Relaxed structures: K3GeSe3

In K3GeSe3, a fraction x of the Ge atoms was replaced by Pb. Every composition used one cell of 14 atoms with 2 of these sites, and the atoms and the lattice relaxed.

K3GeSe3 (C2/m), relaxed in WC (SIESTA):
{"group": "C2/m", "cell": {"a": 9.004, "b": 12.759, "c": 8.363, "beta": 116.43}, "sites": [["Ge", "4i", 0.118, 0.5, 0.152], ["K", "4e", 0.25, 0.25, 0], ["K", "4h", 0, 0.1596, 0.5], ["K", "4i", 0.2073, 0.5, 0.6791], ["Se", "4i", 0.1251, 0, 0.8717], ["Se", "8j", 0.1014, 0.3462, 0.3072]]}

K6PbGeSe6 (Cm), relaxed in PBEsol (our DFT code):
{"group": "Cm", "cell": {"a": 9.145, "b": 13.005, "c": 8.552, "beta": 116.4}, "sites": [["Ge", "2a", 0.1401, 0.5, 0.1814], ["K", "2a", 0.2038, 0.5, 0.6784], ["K", "2a", 0.2938, 0, 0.3184], ["K", "4b", 0.0042, 0.1583, 0.5023], ["K", "4b", 0.2417, 0.2498, 0.9941], ["Pb", "2a", 0.3888, 0, 0.8565], ["Se", "2a", 0.1037, 0, 0.8684], ["Se", "2a", 0.3767, 0.5, 0.1376], ["Se", "4b", 0.1044, 0.3486, 0.3081], ["Se", "4b", 0.3963, 0.1623, 0.6752]]}

K6PbGeSe6 (Cm), relaxed in WC (SIESTA):
{"group": "Cm", "cell": {"a": 9.158, "b": 12.946, "c": 8.53, "beta": 116.28}, "sites": [["Ge", "2a", 0.1417, 0.5, 0.1817], ["K", "2a", 0.2021, 0.5, 0.6771], ["K", "2a", 0.2964, 0, 0.3201], ["K", "4b", 0.004, 0.1565, 0.5015], ["K", "4b", 0.2411, 0.25, 0.9941], ["Pb", "2a", 0.3873, 0, 0.8562], ["Se", "2a", 0.1011, 0, 0.873], ["Se", "2a", 0.3797, 0.5, 0.1335], ["Se", "4b", 0.1075, 0.3457, 0.3113], ["Se", "4b", 0.3932, 0.165, 0.6723]]}

K3PbSe3 (C2/m), relaxed in PBEsol (our DFT code):
{"group": "C2/m", "cell": {"a": 9.272, "b": 13.228, "c": 8.71, "beta": 116.39}, "sites": [["K", "4e", 0.25, 0.25, 0], ["K", "4h", 0, 0.1584, 0.5], ["K", "4i", 0.2019, 0.5, 0.6792], ["Pb", "4i", 0.1332, 0.5, 0.1703], ["Se", "4i", 0.0998, 0, 0.8656], ["Se", "8j", 0.1075, 0.3369, 0.3255]]}

K3PbSe3 (C2/m), relaxed in WC (SIESTA):
{"group": "C2/m", "cell": {"a": 9.295, "b": 13.163, "c": 8.675, "beta": 116.27}, "sites": [["K", "4e", 0.25, 0.25, 0], ["K", "4h", 0, 0.1565, 0.5], ["K", "4i", 0.2002, 0.5, 0.678], ["Pb", "4i", 0.1351, 0.5, 0.1705], ["Se", "4i", 0.0978, 0, 0.872], ["Se", "8j", 0.1118, 0.3338, 0.3288]]}
